Relaxed structures: ZrTiO4

Biaxial strain was applied to ZrTiO4 in the (001) plane. Positive strain is tensile. The atoms and the rest of the lattice relaxed, so that the only stress is the imposed one.

ZrTiO4 (I-4m2), +1% biaxial strain in the (001) plane, relaxed in PBEsol (VASP):
{"group": "I-4m2", "cell": {"a": 3.926, "c": 10.012}, "sites": [["O", "4e", 0, 0, 0.2155], ["O", "4f", 0, 0.5, 0.5545], ["Ti", "2d", 0, 0.5, 0.75], ["Zr", "2a", 0, 0, 0]]}

ZrTiO4 (I-4m2), +2% biaxial strain in the (001) plane, relaxed in PBEsol (VASP):
{"group": "I-4m2", "cell": {"a": 3.965, "c": 9.89}, "sites": [["O", "4e", 0, 0, 0.2169], ["O", "4f", 0, 0.5, 0.5528], ["Ti", "2d", 0, 0.5, 0.75], ["Zr", "2a", 0, 0, 0]]}

ZrTiO4 (I-4m2), +2% biaxial strain in the (001) plane, other dimensions held, relaxed in PBEsol (VASP):
{"group": "I-4m2", "cell": {"a": 3.965, "c": 10.146}, "sites": [["O", "4e", 0, 0, 0.2136], ["O", "4f", 0, 0.5, 0.5556], ["Ti", "2d", 0, 0.5, 0.75], ["Zr", "2a", 0, 0, 0]]}
